Relaxed structures: NbSSe

Sheets with different numbers of (0001) layers were taken from layered NbSSe, stacked as in the bulk. Each sheet stands free in vacuum, and its atoms and in-plane lattice relaxed.

A sheet of NbSSe (P63mc), 4 layers, relaxed in PBE+D3(BJ) (GPAW):
12
Lattice="3.3608 0 0 -1.6804 2.9105 0 0 0 34.6905" pbc="T T F"
Se 0 1.94 6.475
Nb 1.68 0.97 8.215
S 0 1.94 9.723
Se 1.68 0.97 12.647
Nb 0 1.94 14.379
S 1.68 0.97 15.889
Se 0 1.94 18.804
Nb 1.68 0.97 20.536
S 0 1.94 22.046
Se 1.68 0.97 24.967
Nb 0 1.94 26.697
S 1.68 0.97 28.213
